Relaxed structures from a DFT study of interstitial Fe in InAs (F-43m)

They can include metastable forms and reference structures, such as a clean host or a free molecule. Learned potentials proposed many of the starting structures, and made any amorphous part.

A periodic cell (As27FeIn27, charge +2, atomic moments summing to 3.6 μB), relaxed in r2SCAN+rVV10:
55
Lattice="9.1235 0 -9.1235 0 9.1235 -9.1235 9.1235 9.1235 0" pbc="T T T"
As 10.664 10.667 -16.703
As 13.692 13.67 -16.735
As 16.715 16.711 -16.716
In 9.122 6.096 -15.183
In 12.142 9.11 -15.192
In 15.194 12.171 -15.196
As 10.634 7.601 -13.671
As 13.695 10.614 -13.703
As 16.73 13.67 -13.692
As 13.652 16.689 -13.664
As 7.607 10.667 -13.647
As 10.707 13.742 -13.602
In 6.19 6.097 -12.154
In 12.156 6.096 -12.153
In 9.115 9.113 -12.162
In 12.151 12.019 -12.16
In 9.128 3.06 -12.149
In 15.19 9.116 -12.144
Fe 12.177 15.275 -12.131
As 16.707 10.66 -10.659
As 13.607 13.711 -10.703
As 10.639 16.686 -10.661
As 10.64 4.572 -10.643
As 7.604 7.628 -10.606
As 13.673 7.604 -10.637
As 10.607 10.618 -10.613
As 4.569 10.657 -10.615
As 7.57 13.668 -10.618
In 9.075 0.077 -9.059
In 6.101 3.057 -9.082
In 12.151 3.061 -9.13
In 9.127 6.082 -9.127
In 15.186 6.097 -9.123
In 6.082 9.144 -9.099
In 12.164 9.117 -9.12
In 9.113 12.174 -9.114
In 3.028 6.096 -8.995
As 7.599 4.6 -7.587
As 4.574 7.625 -7.579
As 10.606 7.63 -7.61
As 7.593 10.664 -7.592
As 13.648 10.661 -7.601
As 10.615 13.67 -7.575
In 12.159 6.1 -6.197
In 6.125 0.079 -6.113
In 3.035 3.06 -6.054
In 9.11 3.067 -6.079
In 6.057 6.08 -6.059
In 9.104 9.142 -6.08
As 7.573 7.628 -4.579
As 10.616 10.656 -4.569
As 4.543 4.572 -4.544
In 3.032 0.109 -3.028
In 6.055 3.058 -3.036
In 8.985 6.095 -3.03

A periodic cell (As27FeIn27, charge +4), relaxed in r2SCAN+rVV10:
55
Lattice="9.1235 0 -9.1235 0 9.1235 -9.1235 9.1235 9.1235 0" pbc="T T T"
As 13.723 13.64 -16.779
As 10.712 10.676 -16.694
As 16.728 16.683 -16.73
In 9.138 6.087 -15.185
In 12.154 9.1 -15.178
As 10.643 7.582 -13.676
As 13.724 10.598 -13.712
As 7.614 10.653 -13.655
As 16.753 13.635 -13.707
As 13.592 16.557 -13.618
As 10.819 13.821 -13.55
In 6.266 6.103 -12.184
In 9.128 9.103 -12.182
In 12.173 11.979 -12.164
Fe 12.162 15.255 -12.154
As 13.531 13.811 -10.788
As 10.65 4.558 -10.662
As 13.684 7.581 -10.655
As 16.71 10.655 -10.677
As 10.722 16.573 -10.71
As 7.619 7.624 -10.606
As 4.581 10.624 -10.624
As 10.605 10.604 -10.625
As 7.58 13.631 -10.631
In 12.173 9.101 -9.157
In 6.095 3.056 -9.09
In 9.138 6.063 -9.149
In 6.1 9.148 -9.094
In 9.128 12.167 -9.118
In 9.073 0.12 -9.029
In 3.044 6.088 -8.923
As 7.603 4.601 -7.601
As 4.606 7.631 -7.563
As 10.599 7.63 -7.649
As 7.608 10.662 -7.6
As 13.614 10.657 -7.623
As 10.615 13.643 -7.561
In 12.169 6.088 -6.299
In 6.142 0.108 -6.167
In 9.121 3.078 -6.082
In 6.06 6.061 -6.055
In 9.11 9.14 -6.103
In 6.08 12.165 -6.088
In 3.035 3.048 -6.041
As 7.585 7.615 -4.602
As 10.62 10.623 -4.576
As 4.551 4.552 -4.547
In 3.047 0.099 -3.042
In 0.03 3.042 -3.036
In 6.049 3.038 -3.043
In 3.042 6.083 -3.041
In 8.948 6.108 -3.014
In 6.079 9.098 -3.026
In 3.042 3.054 -0.04
In 6.077 6.087 -0.029

A periodic cell (As27FeIn27, charge +4, atomic moments summing to 3.7 μB), relaxed in r2SCAN+rVV10:
55
Lattice="9.1235 0 -9.1235 0 9.1235 -9.1235 9.1235 9.1235 0" pbc="T T T"
As 10.671 10.653 -16.704
As 13.697 13.665 -16.74
As 16.714 16.699 -16.716
In 9.131 6.108 -15.182
In 12.139 9.114 -15.175
In 15.195 12.183 -15.195
As 10.638 7.59 -13.664
As 13.701 10.615 -13.704
As 16.736 13.664 -13.7
As 7.604 10.655 -13.634
As 10.71 13.74 -13.601
As 13.626 16.674 -13.627
In 9.135 3.068 -12.152
In 6.212 6.11 -12.159
In 12.151 6.089 -12.15
In 9.127 9.114 -12.162
Fe 12.156 15.228 -12.153
In 15.179 9.113 -12.142
In 12.155 12.018 -12.148
As 16.703 10.652 -10.676
As 13.605 13.737 -10.708
As 10.681 16.671 -10.682
As 10.638 4.559 -10.641
As 7.612 7.63 -10.598
As 13.666 7.588 -10.644
As 10.604 10.612 -10.604
As 4.582 10.658 -10.602
As 7.577 13.663 -10.614
In 9.063 0.087 -9.061
In 6.109 3.039 -9.075
In 12.15 3.069 -9.131
In 9.136 6.084 -9.133
In 15.185 6.109 -9.13
In 12.168 9.111 -9.13
In 6.09 9.152 -9.091
In 9.114 12.178 -9.111
In 3.036 6.109 -8.975
As 7.592 4.606 -7.59
As 4.583 7.635 -7.566
As 10.601 7.629 -7.615
As 7.591 10.67 -7.591
As 13.634 10.651 -7.606
As 10.613 13.665 -7.577
In 12.163 6.11 -6.21
In 6.123 0.088 -6.118
In 9.083 3.042 -6.102
In 3.034 3.07 -6.052
In 9.096 9.15 -6.09
In 6.047 6.084 -6.047
As 7.569 7.631 -4.587
As 10.605 10.654 -4.583
As 4.54 4.561 -4.542
In 3.033 0.149 -3.026
In 6.053 3.072 -3.032
In 8.978 6.111 -3.03

A periodic cell (As27FeIn27, atomic moments summing to 2.1 μB), relaxed in r2SCAN+rVV10:
55
Lattice="9.1235 0 -9.1235 0 9.1235 -9.1235 9.1235 9.1235 0" pbc="T T T"
As 13.735 13.646 -16.78
As 10.664 10.665 -16.71
As 16.721 16.714 -16.719
In 12.239 15.14 -15.268
In 9.14 12.181 -15.199
In 15.212 18.236 -15.204
As 10.648 7.595 -13.692
As 7.612 10.639 -13.688
As 13.721 10.585 -13.723
As 16.777 13.644 -13.738
As 10.62 13.716 -13.606
As 13.64 16.764 -13.643
Fe 12.653 14.656 -12.643
In 9.113 9.101 -12.168
In 12.201 12.035 -12.192
In 6.096 12.167 -12.173
In 15.267 15.133 -12.237
As 10.652 4.563 -10.653
As 7.583 7.561 -10.677
As 16.712 10.667 -10.666
As 13.693 7.598 -10.647
As 4.58 10.649 -10.645
As 10.646 10.602 -10.646
As 7.615 13.678 -10.647
As 13.609 13.711 -10.607
As 10.603 16.795 -10.604
In 9.082 0.065 -9.081
In 6.087 3.055 -9.132
In 2.993 6.134 -9.101
In 9.131 6.093 -9.133
In 6.091 9.104 -9.146
In 12.172 9.104 -9.109
In 9.142 12.158 -9.138
As 7.615 4.565 -7.611
As 4.573 7.6 -7.61
As 10.673 7.564 -7.588
As 7.629 10.611 -7.63
As 13.693 10.637 -7.609
As 10.651 13.676 -7.612
In 3.06 3.045 -6.091
In 0.027 6.078 -6.101
In 6.093 6.082 -6.089
In 3.043 9.101 -6.096
In 9.149 9.107 -6.089
In 6.101 12.139 -6.102
As 4.574 4.56 -4.568
As 7.61 7.603 -4.572
As 10.648 10.652 -4.582
In 0.024 3.041 -3.051
In 3.013 0.051 -3.014
In 3.054 6.082 -3.05
In 9.103 6.134 -2.995
In 6.097 9.104 -3.042
In 3.048 3.039 -0.022
In 6.103 6.081 -0.024

A periodic cell (As27FeIn27, atomic moments summing to 3.5 μB), relaxed in r2SCAN+rVV10:
55
Lattice="9.1235 0 -9.1235 0 9.1235 -9.1235 9.1235 9.1235 0" pbc="T T T"
As 13.738 13.71 -16.869
As 10.667 10.678 -16.758
As 16.754 16.747 -16.762
In 12.191 9.194 -15.207
In 9.185 12.197 -15.2
In 15.209 12.284 -15.217
In 12.291 15.175 -15.228
As 10.67 7.652 -13.693
As 7.634 10.672 -13.695
As 16.847 13.724 -13.74
As 13.724 16.798 -13.729
As 13.61 10.754 -13.6
As 10.757 13.6 -13.587
Fe 13.459 13.486 -13.371
In 15.254 15.225 -12.271
In 12.18 6.115 -12.18
In 9.025 9.041 -12.193
In 15.208 9.185 -12.188
In 9.185 15.203 -12.181
In 11.858 11.848 -11.878
As 13.579 13.606 -10.775
As 10.657 4.591 -10.668
As 13.693 7.646 -10.669
As 4.581 10.649 -10.679
As 16.753 10.68 -10.674
As 7.652 13.675 -10.68
As 10.652 16.768 -10.668
As 7.543 7.538 -10.614
As 10.415 10.388 -10.398
In 15.19 12.2 -9.2
In 12.172 15.212 -9.2
In 9.136 0.042 -9.141
In 9.129 6.055 -9.114
In 6.045 9.126 -9.121
In 12.202 9.024 -9.006
In 9.025 12.177 -9.013
As 7.597 4.544 -7.609
As 4.534 7.6 -7.612
As 13.697 10.678 -7.635
As 10.681 13.687 -7.649
As 10.636 7.515 -7.521
As 7.529 10.61 -7.522
In 6.132 0.064 -6.134
In 3.063 3.067 -6.097
In 0.092 6.14 -6.146
In 6.098 6.109 -6.105
In 9.129 9.112 -6.044
As 4.575 4.588 -4.575
As 10.67 10.658 -4.59
As 7.603 7.595 -4.541
In 3.056 0.024 -3.071
In 0.043 3.055 -3.067
In 6.094 3.063 -3.061
In 3.054 3.049 -0.058
In 6.149 6.132 -0.099

A periodic cell (As27FeIn27, charge -2), relaxed in r2SCAN+rVV10:
55
Lattice="9.1235 0 -9.1235 0 9.1235 -9.1235 9.1235 9.1235 0" pbc="T T T"
As 13.806 13.525 -16.898
As 10.629 10.767 -16.596
As 16.519 16.764 -16.529
In 12.309 15.075 -15.439
In 9.296 12.468 -14.919
In 14.865 18.193 -14.861
As 13.799 10.473 -13.825
As 7.617 10.666 -13.753
As 16.893 13.522 -13.827
As 10.65 7.588 -13.712
As 11.046 14.007 -13.414
As 13.447 16.351 -13.421
In 12.279 11.958 -12.31
In 15.46 15.062 -12.301
In 9.106 9.148 -12.208
In 6.139 12.152 -12.185
In 12.041 18.222 -12.058
In 9.201 15.323 -11.962
Fe 11.804 15.6 -11.789
As 13.421 13.985 -11.063
As 10.674 4.524 -10.669
As 7.667 7.538 -10.702
As 4.609 10.576 -10.72
As 10.693 10.604 -10.698
As 7.641 13.683 -10.65
As 13.708 7.601 -10.648
As 16.566 10.8 -10.626
As 10.398 17.073 -10.36
In 14.917 12.503 -9.254
In 6.075 9.008 -9.196
In 3.043 12.038 -9.201
In 9.169 12.124 -9.176
In 11.971 15.283 -9.194
In 9.138 6.042 -9.112
In 12.214 9.166 -9.1
In 6.146 15.217 -9.142
In 8.78 0.295 -8.806
As 4.556 7.49 -7.67
As 10.714 7.557 -7.651
As 7.684 10.494 -7.699
As 7.632 4.504 -7.607
As 13.751 10.682 -7.602
As 10.641 13.669 -7.636
In 3.039 9.047 -6.194
In 6.174 12.045 -6.188
In 9.138 15.223 -6.155
In 6.134 6.058 -6.11
In 9.188 9.027 -6.076
In 12.181 12.158 -6.119
As 4.583 4.55 -4.574
As 10.699 10.592 -4.598
As 7.663 7.526 -4.539
In 3.067 6.076 -3.059
In 6.167 9.079 -3.04
In 9.185 12.061 -3.035

A periodic cell (As27FeIn27, charge -2, atomic moments summing to 2 μB), relaxed in r2SCAN+rVV10:
55
Lattice="9.1235 0 -9.1235 0 9.1235 -9.1235 9.1235 9.1235 0" pbc="T T T"
As 13.761 13.652 -16.856
As 10.697 10.64 -16.723
As 16.756 16.683 -16.748
In 15.195 18.129 -15.164
In 9.233 12.193 -15.146
In 14.421 12.854 -14.41
As 16.942 13.54 -13.895
As 10.652 7.568 -13.726
As 13.677 10.424 -13.671
As 7.617 10.615 -13.725
As 10.729 13.823 -13.686
As 13.622 16.614 -13.653
Fe 12.968 14.233 -12.741
In 15.46 15.036 -12.317
In 9.117 9.077 -12.198
In 6.101 12.14 -12.185
In 12.164 11.904 -12.118
As 10.648 4.54 -10.662
As 7.564 7.581 -10.71
As 4.589 10.603 -10.675
As 16.747 10.626 -10.692
As 7.666 13.669 -10.713
As 13.699 7.569 -10.649
As 10.555 10.586 -10.604
As 13.743 13.708 -10.585
As 10.662 16.75 -10.637
In 9.109 6.095 -9.179
In 3.083 12.147 -9.171
In 6.143 15.167 -9.203
In 9.133 0.026 -9.112
In 6.135 3.015 -9.117
In 3.099 6.096 -9.148
In 12.174 9.118 -9.145
In 6.217 9.212 -9.098
In 9.029 12.101 -9.058
As 4.641 7.609 -7.672
As 10.588 7.658 -7.661
As 10.717 13.639 -7.706
As 7.669 4.533 -7.6
As 13.735 10.584 -7.602
As 7.391 10.869 -7.461
In 12.172 6.075 -6.316
In 9.028 9.254 -6.235
In 9.248 15.154 -6.186
In 6.122 6.085 -6.117
In 3.079 9.034 -6.136
In 12.185 12.132 -6.119
As 4.589 4.545 -4.603
As 7.662 7.621 -4.632
As 10.667 10.587 -4.623
In 3.055 6.059 -3.068
In 9.146 6.131 -3.079
In 6.124 9.033 -3.057
In 12.187 9.115 -3.089
In 9.194 12.125 -3.096

A periodic cell (As27FeIn27, charge -1, atomic moments summing to 1.4 μB), relaxed in r2SCAN+rVV10:
55
Lattice="9.1235 0 -9.1235 0 9.1235 -9.1235 9.1235 9.1235 0" pbc="T T T"
As 13.794 13.58 -16.852
As 10.633 10.757 -16.617
As 16.617 16.755 -16.607
In 12.285 15.107 -15.373
In 9.204 12.379 -15.017
In 15.025 18.213 -15.024
As 13.796 10.516 -13.787
As 16.857 13.579 -13.785
As 10.655 7.59 -13.708
As 7.61 10.657 -13.717
As 13.572 16.509 -13.562
As 10.932 13.855 -13.513
In 12.259 11.968 -12.263
In 15.378 15.108 -12.277
In 9.11 9.123 -12.201
In 6.091 12.134 -12.178
In 12.048 18.213 -12.063
Fe 11.79 15.551 -11.801
As 13.51 13.86 -10.932
As 10.669 4.538 -10.661
As 7.639 7.551 -10.688
As 4.567 10.59 -10.686
As 10.689 10.581 -10.681
As 7.626 13.648 -10.669
As 13.716 7.59 -10.648
As 16.613 10.769 -10.619
As 10.377 16.937 -10.411
In 6.094 9.068 -9.181
In 3.047 12.098 -9.165
In 9.179 12.134 -9.18
In 15.008 12.39 -9.19
In 6.16 15.21 -9.151
In 9.134 6.054 -9.125
In 12.209 9.122 -9.101
In 12.058 15.296 -9.112
In 8.877 0.259 -8.873
As 7.678 10.556 -7.678
As 7.61 4.542 -7.605
As 4.575 7.572 -7.635
As 10.695 7.552 -7.632
As 13.718 10.663 -7.6
As 10.666 13.655 -7.632
In 6.165 12.089 -6.159
In 6.098 6.068 -6.107
In 3.036 9.09 -6.145
In 9.179 9.067 -6.093
In 12.17 12.139 -6.094
In 9.158 15.211 -6.149
As 4.575 4.544 -4.579
As 7.621 7.577 -4.583
As 10.675 10.599 -4.57
In 3.065 6.077 -3.056
In 9.095 6.157 -2.959
In 6.156 9.094 -3.024
In 9.166 12.099 -3.034

A periodic cell (As27FeIn27, charge +1, atomic moments summing to 2.9 μB), relaxed in r2SCAN+rVV10:
55
Lattice="9.1235 0 -9.1235 0 9.1235 -9.1235 9.1235 9.1235 0" pbc="T T T"
As 10.657 10.676 -16.691
As 13.69 13.667 -16.737
As 16.713 16.752 -16.714
In 9.11 6.103 -15.205
In 12.147 9.11 -15.197
In 15.198 12.166 -15.2
As 10.631 7.599 -13.676
As 13.695 10.615 -13.698
As 7.622 10.684 -13.651
As 16.74 13.665 -13.699
As 13.706 16.721 -13.703
As 10.713 13.749 -13.594
In 9.128 3.043 -12.153
In 6.162 6.096 -12.193
In 12.152 6.089 -12.152
In 9.111 9.114 -12.161
In 12.159 12.038 -12.152
In 15.197 9.117 -12.142
Fe 12.167 15.266 -12.141
As 13.611 13.732 -10.71
As 10.636 4.563 -10.638
As 7.597 7.61 -10.622
As 13.673 7.601 -10.633
As 4.552 10.632 -10.635
As 10.613 10.617 -10.614
As 16.687 10.681 -10.65
As 7.568 13.671 -10.615
As 10.598 16.723 -10.607
In 9.081 0.099 -9.076
In 12.156 3.042 -9.131
In 6.063 3.094 -9.11
In 9.12 6.081 -9.12
In 15.198 6.104 -9.105
In 6.074 9.131 -9.111
In 12.162 9.116 -9.109
In 9.111 12.17 -9.113
In 2.996 6.103 -9.037
As 7.597 4.587 -7.585
As 4.563 7.609 -7.59
As 10.619 7.612 -7.599
As 7.593 10.646 -7.596
As 13.652 10.678 -7.612
As 10.617 13.67 -7.578
In 12.193 6.107 -6.157
In 6.108 0.103 -6.097
In 3.026 3.047 -6.054
In 9.137 3.095 -6.056
In 6.063 6.081 -6.062
In 9.109 9.132 -6.074
As 7.583 7.613 -4.564
As 10.629 10.633 -4.553
As 4.543 4.565 -4.546
In 3.028 0.022 -3.031
In 6.055 3.047 -3.029
In 9.025 6.102 -2.998

A periodic cell (As27FeIn27, charge +3, atomic moments summing to 4.3 μB), relaxed in r2SCAN+rVV10:
55
Lattice="9.1235 0 -9.1235 0 9.1235 -9.1235 9.1235 9.1235 0" pbc="T T T"
As 10.67 10.657 -16.704
As 13.697 13.669 -16.739
As 16.712 16.705 -16.715
In 9.13 6.104 -15.182
In 12.142 9.108 -15.176
In 15.194 12.177 -15.192
As 10.639 7.595 -13.667
As 13.698 10.619 -13.702
As 16.736 13.668 -13.698
As 7.602 10.659 -13.632
As 10.706 13.748 -13.608
As 13.632 16.681 -13.629
In 6.213 6.105 -12.154
In 12.151 6.085 -12.151
In 9.131 9.108 -12.164
In 12.155 12.021 -12.151
Fe 12.157 15.229 -12.153
In 9.133 3.062 -12.148
In 15.179 9.106 -12.145
As 16.702 10.652 -10.674
As 13.607 13.745 -10.706
As 10.675 16.679 -10.682
As 10.639 4.565 -10.642
As 7.615 7.637 -10.598
As 13.666 7.595 -10.644
As 10.607 10.618 -10.608
As 4.582 10.662 -10.6
As 7.575 13.667 -10.613
In 9.066 0.078 -9.061
In 6.111 3.028 -9.072
In 12.15 3.064 -9.131
In 9.136 6.077 -9.133
In 15.184 6.104 -9.13
In 6.092 9.146 -9.089
In 12.169 9.108 -9.13
In 9.114 12.171 -9.111
In 3.034 6.106 -8.977
As 7.591 4.61 -7.592
As 4.583 7.637 -7.568
As 10.601 7.636 -7.618
As 7.592 10.675 -7.588
As 13.632 10.657 -7.603
As 10.611 13.671 -7.579
In 12.162 6.11 -6.211
In 6.12 0.083 -6.115
In 9.078 3.032 -6.105
In 3.032 3.069 -6.052
In 9.101 9.146 -6.087
In 6.048 6.077 -6.047
As 7.571 7.634 -4.588
As 10.607 10.661 -4.579
As 4.539 4.567 -4.542
In 3.035 0.143 -3.026
In 6.051 3.067 -3.032
In 8.978 6.103 -3.032

A periodic cell (As27FeIn27, charge +3, atomic moments summing to 3 μB), relaxed in r2SCAN+rVV10:
55
Lattice="9.1235 0 -9.1235 0 9.1235 -9.1235 9.1235 9.1235 0" pbc="T T T"
As 10.664 10.665 -16.698
As 13.695 13.664 -16.736
As 16.715 16.71 -16.717
In 9.121 6.101 -15.187
In 12.142 9.116 -15.19
In 15.193 12.174 -15.194
As 10.635 7.594 -13.673
As 13.696 10.609 -13.7
As 16.731 13.664 -13.695
As 13.653 16.686 -13.663
As 7.611 10.666 -13.648
As 10.716 13.742 -13.594
In 9.127 3.062 -12.151
In 6.195 6.105 -12.161
In 12.154 6.096 -12.154
In 9.115 9.116 -12.166
In 12.152 12.018 -12.156
In 15.191 9.119 -12.143
Fe 12.175 15.282 -12.134
As 16.702 10.66 -10.659
As 13.599 13.718 -10.71
As 10.641 16.682 -10.66
As 10.64 4.561 -10.642
As 7.605 7.622 -10.606
As 13.672 7.596 -10.638
As 4.57 10.65 -10.613
As 10.607 10.609 -10.613
As 7.571 13.66 -10.616
In 9.069 0.093 -9.055
In 6.091 3.074 -9.091
In 12.153 3.062 -9.128
In 9.127 6.083 -9.127
In 15.189 6.102 -9.123
In 6.082 9.145 -9.098
In 12.164 9.118 -9.12
In 9.113 12.174 -9.114
In 3.022 6.105 -8.99
As 7.598 4.594 -7.587
As 4.575 7.619 -7.576
As 10.607 7.622 -7.609
As 7.593 10.657 -7.591
As 13.646 10.66 -7.607
As 10.613 13.663 -7.576
In 12.167 6.106 -6.2
In 6.128 0.094 -6.12
In 3.032 3.061 -6.056
In 9.117 3.083 -6.073
In 6.057 6.08 -6.057
In 9.103 9.143 -6.079
As 7.573 7.62 -4.578
As 10.614 10.65 -4.569
As 4.541 4.561 -4.544
In 3.031 0.113 -3.027
In 6.055 3.058 -3.034
In 8.984 6.099 -3.024

A periodic cell (As27FeIn27, charge +1, atomic moments summing to 2.9 μB), relaxed in r2SCAN+rVV10:
55
Lattice="9.1235 0 -9.1235 0 9.1235 -9.1235 9.1235 9.1235 0" pbc="T T T"
As 16.643 16.754 -16.794
As 10.634 10.641 -16.737
As 13.643 13.634 -16.717
In 9.119 12.153 -15.21
In 12.154 15.182 -15.199
In 6.084 9.085 -15.103
As 10.633 7.613 -13.73
As 7.622 10.634 -13.671
As 13.658 10.649 -13.723
As 10.624 13.671 -13.685
As 16.705 13.699 -13.748
As 13.66 16.679 -13.658
In 9.133 9.104 -12.161
In 6.07 12.14 -12.175
In 12.156 12.158 -12.177
In 15.214 15.183 -12.16
In 12.149 18.229 -12.163
As 10.668 4.568 -10.679
As 7.604 7.585 -10.658
As 4.551 10.62 -10.663
As 10.649 10.629 -10.656
As 16.79 10.704 -10.708
As 7.599 13.649 -10.663
As 13.676 13.666 -10.662
As 10.626 16.699 -10.661
As 13.654 7.557 -10.598
Fe 15.208 9.068 -9.549
In 6.11 3.083 -9.156
In 9.125 6.064 -9.156
In 6.077 9.108 -9.148
In 12.076 9.095 -9.097
In 9.122 12.142 -9.141
In 6.059 15.078 -9.117
In 12.162 15.194 -9.144
As 13.769 10.546 -7.66
As 7.621 4.553 -7.612
As 4.558 7.587 -7.634
As 10.613 7.555 -7.586
As 7.598 10.62 -7.633
As 10.647 13.662 -7.638
In 12.203 12.138 -6.151
In 6.082 6.076 -6.122
In 3.045 9.114 -6.123
In 9.1 9.107 -6.102
In 6.087 12.136 -6.115
In 9.125 15.221 -6.139
As 4.588 4.525 -4.613
As 7.591 7.581 -4.585
As 10.68 10.604 -4.629
In 0.09 3.111 -3.187
In 3.038 6.06 -3.145
In 9.099 6.073 -3.051
In 6.096 9.159 -3.147
In 0.036 0.008 -0.034
In 3.026 3.016 -0.035

A periodic cell (As27FeIn27, charge +1, atomic moments summing to 2.9 μB), relaxed in r2SCAN+rVV10:
55
Lattice="9.1235 0 -9.1235 0 9.1235 -9.1235 9.1235 9.1235 0" pbc="T T T"
In 12.179 12.153 -18.216
As 10.664 10.612 -16.73
As 13.698 13.665 -16.707
As 16.777 16.684 -16.745
In 12.172 9.116 -15.18
In 12.16 15.172 -15.202
In 15.232 18.097 -15.199
As 7.648 10.581 -13.729
As 13.692 10.633 -13.675
As 10.633 13.659 -13.687
As 16.742 13.674 -13.682
As 13.671 16.683 -13.673
As 10.648 7.61 -13.648
In 6.109 6.073 -12.167
In 3.054 9.114 -12.163
In 12.171 12.16 -12.171
In 9.136 15.198 -12.171
In 9.172 9.12 -12.057
In 12.137 6.158 -12.035
In 6.066 12.161 -12.014
As 16.755 10.627 -10.674
As 13.679 13.695 -10.667
As 10.645 16.716 -10.65
As 10.653 4.532 -10.618
As 7.593 7.596 -10.624
As 13.734 7.637 -10.576
As 4.551 10.599 -10.598
As 10.687 10.67 -10.587
As 7.635 13.687 -10.619
In 15.242 12.184 -9.216
In 3.052 6.09 -9.133
In 9.153 6.102 -9.12
In 6.09 9.105 -9.08
In 9.125 12.159 -9.085
In 6.097 15.176 -9.097
In 12.206 9.164 -9.045
As 7.608 4.553 -7.623
As 4.548 7.589 -7.589
As 10.668 7.605 -7.581
As 7.606 10.631 -7.582
As 10.651 13.7 -7.61
As 13.816 10.723 -7.53
In 9.162 3.034 -6.127
In 6.086 6.082 -6.096
In 9.112 9.098 -6.075
In 6.091 12.152 -6.061
In 12.084 12.179 -6.051
In 0.029 6.075 -6.049
Fe 5.868 2.783 -5.54
As 7.597 7.571 -4.56
As 10.638 10.605 -4.557
As 4.513 4.605 -4.533
In 0.023 3.04 -3.051
In 6.096 9.115 -3.05
In 0.013 0.001 -0.01

A periodic cell (As64FeIn64, charge +2, atomic moments summing to 3.6 μB), relaxed in r2SCAN+rVV10:
129
Lattice="-12.1647 0 12.1647 0 12.1647 12.1647 -12.1647 12.1647 0" pbc="T T T"
In -0.051 0.039 0.049
In -3.043 3.034 0.009
In -6.06 6.036 0.025
In -9.102 9.111 0.119
In -3.042 0 3.041
In -6.073 3.033 3.04
In -0.011 3.033 3.041
In -3.043 6.063 3.04
In -9.119 6.073 3.06
In -12.164 9.119 3.062
In -6.076 9.106 3.062
In -9.13 12.159 3.066
As -4.565 4.554 4.565
As -7.605 7.596 4.569
As -10.643 10.633 4.572
As -13.684 13.673 4.564
In -6.034 0.041 6.031
In -3.041 3.034 6.073
In -9.119 3.061 6.077
In -0.027 6.036 6.053
In -12.161 6.082 6.087
In -6.083 6.077 6.082
In -15.185 9.118 6.083
In -9.124 9.115 6.091
In -3.062 9.107 6.075
In -12.165 12.156 6.084
In -6.089 12.152 6.085
In -9.129 15.176 6.079
As -7.604 4.564 7.603
As -10.643 7.596 7.604
As -4.57 7.596 7.603
As -13.676 10.633 7.604
As -7.605 10.636 7.603
As -16.725 13.679 7.621
As -10.644 13.669 7.604
As -13.688 16.715 7.617
In -9.127 0.137 9.123
In -12.172 3.061 9.129
In -6.079 3.06 9.117
In -15.189 6.073 9.129
In -9.125 6.083 9.123
In -3.061 6.072 9.117
In -18.134 9.109 9.144
In -12.157 9.115 9.124
In -6.093 9.115 9.121
In -0.114 9.107 9.101
In -9.125 12.149 9.123
In -15.183 12.158 9.119
In -3.065 12.156 9.127
In -12.168 15.177 9.119
In -6.079 15.174 9.127
In -9.126 18.123 9.12
As -10.644 4.564 10.643
As -13.679 7.596 10.642
As -7.606 7.596 10.642
As -10.644 10.636 10.642
As -4.573 10.633 10.641
As -13.686 13.677 10.65
As -7.605 13.668 10.642
As -16.7 10.659 10.667
As -19.744 13.711 10.669
As -16.726 16.722 10.65
As -10.664 16.689 10.665
As -13.707 19.743 10.661
In -9.132 3.06 12.17
In -12.166 6.076 12.165
In -6.088 6.081 12.159
In -15.188 9.106 12.171
In -9.127 9.115 12.154
In -3.065 9.119 12.163
In -18.238 12.166 12.175
In -12.162 12.152 12.159
In -6.085 12.155 12.162
In -15.205 15.2 12.163
In -9.121 15.174 12.168
In -12.171 18.231 12.167
As -13.683 4.554 13.682
As -16.73 7.601 13.683
As -10.644 7.597 13.677
As -13.687 10.642 13.684
As -7.606 10.633 13.674
As -19.743 10.661 13.716
As -22.793 13.679 13.687
As -16.723 13.686 13.688
As -10.653 13.674 13.686
As -4.565 13.672 13.682
As -19.761 16.722 13.685
As -13.689 16.719 13.687
As -7.62 16.713 13.688
As -10.662 19.743 13.704
As -16.728 19.754 13.684
As -13.69 22.78 13.688
In -9.132 6.071 15.186
In -12.174 9.106 15.184
In -6.085 9.118 15.183
In -15.208 12.157 15.204
In -9.121 12.156 15.182
In -18.249 15.2 15.207
In -12.166 15.2 15.202
In -15.207 18.24 15.205
As -13.686 7.601 16.726
As -16.727 10.641 16.726
As -10.671 10.658 16.698
As -19.762 13.677 16.726
As -13.693 13.686 16.719
As -7.623 13.679 16.723
As -22.795 16.713 16.722
As -16.725 16.719 16.723
As -10.653 16.722 16.724
As -19.751 19.741 16.704
As -13.686 19.754 16.725
As -16.725 22.779 16.723
In -9.146 9.107 18.129
In -12.179 12.167 18.234
In -15.21 15.2 18.247
In -18.244 18.231 18.242
As -13.712 10.657 19.743
As -10.672 13.711 19.741
As -19.746 16.689 19.747
As -16.708 19.743 19.75
As -16.726 13.674 19.759
As -13.689 16.722 19.759
As -22.778 19.775 19.8
As -19.801 22.773 19.795
Fe -21.285 21.381 21.292
As -13.689 13.679 22.79
As -16.726 16.714 22.793
As -19.805 19.778 22.775
As -22.779 22.774 22.781
